Relaxed structures: ZrGeO4

A uniaxial stress strained ZrGeO4 along [100]. Positive strain is tensile. Indices refer to the conventional cell of the ordered crystal (Cmmm). The atoms and the rest of the lattice relaxed, so that the only stress is the imposed one.

ZrGeO4 (Cmmm), +1% uniaxial strain along [100], relaxed in PBEsol (VASP):
{"group": "Cmmm", "cell": {"a": 6.603, "b": 6.683, "c": 3.046}, "sites": [["Ge", "2c", 0, 0.5, 0.5], ["O", "4h", 0.2107, 0, 0.5], ["O", "4i", 0, 0.3167, 0], ["Zr", "2a", 0, 0, 0]]}

ZrGeO4 (Cmmm), +2% uniaxial strain along [100], relaxed in PBEsol (VASP):
{"group": "Cmmm", "cell": {"a": 6.668, "b": 6.687, "c": 3.032}, "sites": [["Ge", "2c", 0, 0.5, 0.5], ["O", "4h", 0.2105, 0, 0.5], ["O", "4i", 0, 0.317, 0], ["Zr", "2a", 0, 0, 0]]}

ZrGeO4 (Cmmm), +3% uniaxial strain along [100], relaxed in PBEsol (VASP):
{"group": "Cmmm", "cell": {"a": 6.691, "b": 6.733, "c": 3.02}, "sites": [["Ge", "2c", 0, 0.5, 0.5], ["O", "4g", 0.1827, 0.5, 0], ["O", "4j", 0, 0.2101, 0.5], ["Zr", "2a", 0, 0, 0]]}

ZrGeO4 (Cmmm), +3% uniaxial strain along [100], other dimensions held, relaxed in PBEsol (VASP):
{"group": "Cmmm", "cell": {"a": 6.678, "b": 6.733, "c": 3.06}, "sites": [["Ge", "2c", 0, 0.5, 0.5], ["O", "4g", 0.1826, 0.5, 0], ["O", "4j", 0, 0.2093, 0.5], ["Zr", "2a", 0, 0, 0]]}
